Hexagonal MgPdO3 from first principles

MgPdO3 was modelled from CaNiO3 (P63mc) by replacing Ni by Pd, then replacing Ca by Mg.

Method
Structure relaxed by HSE06 in our DFT code. Relaxed separately: r2SCAN (our DFT code) and the machine-learned potential MACE-MPA-0.

Computing times, on virtual CPUs of a shared AMD EPYC server
Method | k-points | One run
HSE06 (our DFT code) | 5×5×5 | 42 s on 2 CPUs
HSE06 (VASP) | 3×3×3 | not given
r2SCAN (our DFT code) | 5×5×5 | 20 s on 1 CPU
MGGAC (VASP) | 5×5×5 | not given
r2SCANh (VASP) | 3×3×3 | not given
HSE06+BSE (VASP) | 6×6×5 | not given
MACE-MPA-0 | n/a | under 1 s on 1 CPU
PBEsol+DMFT (w2dynamics) | 8×8×8 | not given
One run is the wall time to compute the 10-atom cell from scratch, at fixed geometry with those k-points, plus any analysis of its bands, orbitals and charges, which differs between methods. Semilocal runs correct the energies, forces and stresses of HSE06 (VASP) for a coarse k-mesh, and a single run's time leaves them out. The time of a method with +BSE in its name includes its semilocal bands and screening, but not the run whose gap it borrows. DMFT's k-points and times are for primitive cells, which can have fewer atoms, and one run covers its bands and all the iterations of its loop.

An atom moved by 1.3 Å as the cell relaxed, so its bonds may not be those that it was built with. A machine-learned potential finds that this structure, once disturbed, distorts and gains at least 157 meV per atom.

Structure
The crystal is hexagonal (P63/mmc). Its primitive cell in extended XYZ format, in Å:
10
Lattice="5.7722 0 0 -2.8861 4.9989 0 0 0 5.3813" pbc="T T T"
O -1.632 4.275 2.018
O 1.254 0.724 4.709
O 0 1.448 2.018
O 4.519 0.724 4.709
O 1.632 4.275 2.018
O 2.886 3.551 4.709
Mg 0 3.333 2.018
Mg 2.886 1.666 4.709
Pd 0 0 0.673
Pd 0 0 3.363

Properties
Band gap (eV): HSE06 gives 3.10, r2SCAN gives 1.57
Formation energy (eV/atom): HSE06 gives −1.025, r2SCAN gives −1.143, MACE-MPA-0 gives −1.138
Volume per atom (Å³): HSE06 gives 15.53, r2SCAN gives 15.77, MACE-MPA-0 gives 16.42
Bulk modulus (GPa): MACE-MPA-0 gives 91
Harmonic-mean electron mass (m_e): HSE06 gives 1.365, r2SCAN gives 1.575

In HSE06 the gap is indirect. TASK in the program GPAW has no result, as it didn't converge within the allowed steps. Dynamical mean-field theory (PBEsol+DMFT in w2dynamics; U = 5.2 eV and J = 0.7 eV on Pd d; a static U of 8 eV on O p) describes the paramagnet at 600 K. Such results depend on U and J, and a gap is typically 0.6 eV off. The paramagnet is an insulator, whose states are 50% Pd d just below the gap and 53% just above. It has a gap of about 2.5 eV and no large unscreened d moment. Excitons were added by the Bethe-Salpeter equation (HSE06+BSE, in VASP), on r2SCAN bands moved rigidly to the gap of HSE06. In tests, such excitons' binding energies lay 10 to 90% above those of published calculations. The ions are held still. In a polar crystal their screening weakens the real binding, at times severalfold if it is well under 1 eV. In HSE06+BSE, the lowest direct exciton's binding energy is 1.70 eV. The binding energy counts from the smallest direct gap, and that exciton is dark or weak.

Stability
At 0 K, PBEsol in the program VASP finds it unstable, with imaginary vibration at the zone centre (down to 130i cm⁻¹).